Computed properties of SnGeAs4Te8 (C2/m)

SnGeAs4Te8 was built from GeAs2Te4 (R-3m) by replacing 50% of the Ge by Sn in an ordered pattern.

r2SCAN+rVV10: meta-GGA DFT (VASP), gave the structure
HSE06: hybrid DFT (VASP), at the r2SCAN+rVV10 geometry
rev-vdW-DF2: plane-wave DFT (VASP), relaxed for itself
HSE12: hybrid DFT (VASP), at the r2SCAN+rVV10 geometry

Computing times, on virtual CPUs of a shared AMD EPYC server
Method | k-points | One run
r2SCAN+rVV10 (VASP) | 6×3×6 | 4.6 min on 16 CPUs
rev-vdW-DF2 (VASP) | 6×3×6 | 3.2 min on 16 CPUs
HSE06 (VASP) | 3×2×3 | 4.4 min on 16 CPUs
HSE12 (VASP) | 3×2×3 | 4.6 min on 16 CPUs
One run is the wall time to compute the 14-atom cell from scratch, at fixed geometry with those k-points, plus any analysis of its bands, orbitals and charges, which differs between methods.

Spin-orbit coupling is left out of the properties listed below, though the crystal holds Te. HSE12 is a refit of the screened hybrid HSE06, with more exact exchange.

data_SnGeAs4Te8
_symmetry_space_group_name_H-M 'C2/m'
_symmetry_Int_Tables_number 12
_cell_length_a 27.028
_cell_length_b 4.131
_cell_length_c 7.18
_cell_angle_alpha 90
_cell_angle_beta 95.3
_cell_angle_gamma 90
loop_
_atom_site_label
_atom_site_fract_x
_atom_site_fract_y
_atom_site_fract_z
Sn1 0 0 0
Ge1 0 0.5 0.5
As1 0.1367 0 0.7115
As2 0.6374 0 0.2171
Te1 0.1937 0 0.0689
Te2 0.3057 0 0.4359
Te3 0.4306 0 0.152
Te4 0.0676 0 0.3661

Sn has 6 Te at 3.06 Å; Ge has 6 Te at 2.97 to 2.98 Å.

Band gap (eV): r2SCAN+rVV10 gives 0.19, HSE06 gives 0.40, rev-vdW-DF2 gives 0.08, HSE12 gives 0.49
Formation energy (eV/atom): r2SCAN+rVV10 gives −0.027, rev-vdW-DF2 gives −0.058
Volume per atom (Å³): r2SCAN+rVV10 gives 28.51, rev-vdW-DF2 gives 28.49

mBJ in the program VASP has no result, as it failed a test of convergence.

Its r2SCAN+rVV10 energy of mixing from GeAs2Te4 and SnAs2Te4 in the R-3m structure is +4 meV/atom.